Relaxed structures: MgCdSn2O6

Biaxial strain was applied to MgCdSn2O6 in the (001) plane. Positive strain is tensile. Indices refer to the conventional cell of the ordered crystal (Pmn21). The atoms and the rest of the lattice relaxed, so that the only stress is the imposed one.

MgCdSn2O6 (Pmn21), -1.5% biaxial strain in the (001) plane, relaxed in PBEsol (VASP):
{"group": "Pmn2_1", "cell": {"a": 7.713, "b": 5.442, "c": 5.445}, "sites": [["Cd", "2a", 0, 0.2098, 0.4995], ["Mg", "2a", 0, 0.6947, 0.0151], ["O", "2a", 0, 0.3285, 0.8897], ["O", "2a", 0, 0.8091, 0.6445], ["O", "4b", 0.1815, 0.9258, 0.1723], ["O", "4b", 0.1835, 0.4496, 0.3028], ["Sn", "4b", 0.2491, 0.7548, 0.5006]]}

MgCdSn2O6 (Pmn21), -0.75% biaxial strain in the (001) plane, relaxed in PBEsol (VASP):
{"group": "Pmn2_1", "cell": {"a": 7.771, "b": 5.484, "c": 5.409}, "sites": [["Cd", "2a", 0, 0.2078, 0.4971], ["Mg", "2a", 0, 0.6933, 0.0175], ["O", "2a", 0, 0.3278, 0.8893], ["O", "2a", 0, 0.8087, 0.6446], ["O", "4b", 0.1809, 0.9273, 0.1729], ["O", "4b", 0.1821, 0.4516, 0.302], ["Sn", "4b", 0.2493, 0.7546, 0.5009]]}

MgCdSn2O6 (Pmn21), +0.75% biaxial strain in the (001) plane, relaxed in PBEsol (VASP):
{"group": "Pmn2_1", "cell": {"a": 7.889, "b": 5.567, "c": 5.337}, "sites": [["Cd", "2a", 0, 0.2039, 0.4923], ["Mg", "2a", 0, 0.6905, 0.0222], ["O", "2a", 0, 0.3257, 0.888], ["O", "2a", 0, 0.8071, 0.6454], ["O", "4b", 0.1794, 0.4556, 0.2999], ["O", "4b", 0.1794, 0.9306, 0.1747], ["Sn", "4b", 0.2494, 0.7542, 0.5015]]}

MgCdSn2O6 (Pmn21), +1.5% biaxial strain in the (001) plane, relaxed in PBEsol (VASP):
{"group": "Pmn2_1", "cell": {"a": 7.948, "b": 5.608, "c": 5.302}, "sites": [["Cd", "2a", 0, 0.2018, 0.4897], ["Mg", "2a", 0, 0.689, 0.0244], ["O", "2a", 0, 0.3243, 0.8872], ["O", "2a", 0, 0.8059, 0.646], ["O", "4b", 0.178, 0.4576, 0.2987], ["O", "4b", 0.1786, 0.9325, 0.1759], ["Sn", "4b", 0.2495, 0.7539, 0.5018]]}

MgCdSn2O6 (Pmn21), +1.5% biaxial strain in the (001) plane, other dimensions held, relaxed in PBEsol (VASP):
{"group": "Pmn2_1", "cell": {"a": 7.948, "b": 5.608, "c": 5.373}, "sites": [["Cd", "2a", 0, 0.2053, 0.4925], ["Mg", "2a", 0, 0.6922, 0.0217], ["O", "2a", 0, 0.3253, 0.8884], ["O", "2a", 0, 0.8071, 0.6439], ["O", "4b", 0.1796, 0.456, 0.2992], ["O", "4b", 0.1798, 0.9318, 0.176], ["Sn", "4b", 0.2495, 0.7539, 0.5014]]}
